Tetragonal RuAu3Al4 from first principles

This crystal was built from RuCu3Al4 (P4/mmm) by replacing Cu by Pt, then replacing Pt by Au.

r2SCAN: meta-GGA DFT (our DFT code), gave the structure
HSE06: hybrid DFT (our DFT code), relaxed for itself
MACE-MPA-0: machine-learned potential, relaxed for itself
LDA: plane-wave DFT (our DFT code), relaxed for itself

Computing times, on virtual CPUs of a shared AMD EPYC server
Method | k-points | One run
r2SCAN (our DFT code) | 10×10×6 | 55 s on 1 CPU
r2SCAN (VASP) | 10×10×6 | not given
LDA (our DFT code) | 10×10×6 | 19 s on 1 CPU
r2SCAN (our DFT code, second run) | 10×10×6 | 53 s on 2 CPUs
HSE06 (our DFT code) | 8×8×5 | 39 s on 6 CPUs
MACE-MPA-0 | n/a | under 1 s on 1 CPU
PBEsol+DMFT (w2dynamics) | 10×10×6 | not given
One run is the wall time to compute the 8-atom cell from scratch, at fixed geometry with those k-points, plus any analysis of its bands, orbitals and charges, which differs between methods. DMFT's k-points and times are for primitive cells, which can have fewer atoms, and one run covers its bands and all the iterations of its loop.

A machine-learned potential finds that this structure, once disturbed, distorts and gains at least 20 meV per atom. HSE06 tends to make a metal's bands too wide and its moments too large, so a GGA is often nearer to measurement. The density of states is a broadened average over interpolated bands, and can be 20% or more from the value at the Fermi level itself.

data_RuAu3Al4
_symmetry_space_group_name_H-M 'P4/mmm'
_symmetry_Int_Tables_number 123
_cell_length_a 4.273
_cell_length_b 4.273
_cell_length_c 6.657
_cell_angle_alpha 90
_cell_angle_beta 90
_cell_angle_gamma 90
loop_
_atom_site_label
_atom_site_fract_x
_atom_site_fract_y
_atom_site_fract_z
Al1 0 0.5 0.2381
Au1 0 0 0.5
Au2 0.5 0.5 0
Au3 0.5 0.5 0.5
Ru1 0 0 0

Property | r2SCAN | HSE06 | MACE-MPA-0 | LDA
Formation energy (eV/atom) | −0.374 | −0.409 | −0.385 | −0.410
Volume per atom (Å³) | 15.19 | 15.20 | 15.38 | 14.72
Bulk modulus (GPa) | n/a | n/a | 145 | n/a
Density of states at E_F (states/eV per atom) | 0.38 | 0.34 | n/a | 0.40
Highest phonon at Γ (cm⁻¹) | n/a | 296 | 290 | 317

It has no band gap in r2SCAN. It has none in HSE06 either. Dynamical mean-field theory (PBEsol+DMFT in w2dynamics; U = 4.7 eV and J = 0.62 eV on Ru d) describes the paramagnet at 600 K. Such results depend on U and J. The paramagnet is a Fermi liquid. It has a mass enhancement of 1.1 and no large unscreened d moment.

At 0 K, HSE06 finds it unstable, with imaginary vibration at the zone centre (down to 41i cm⁻¹).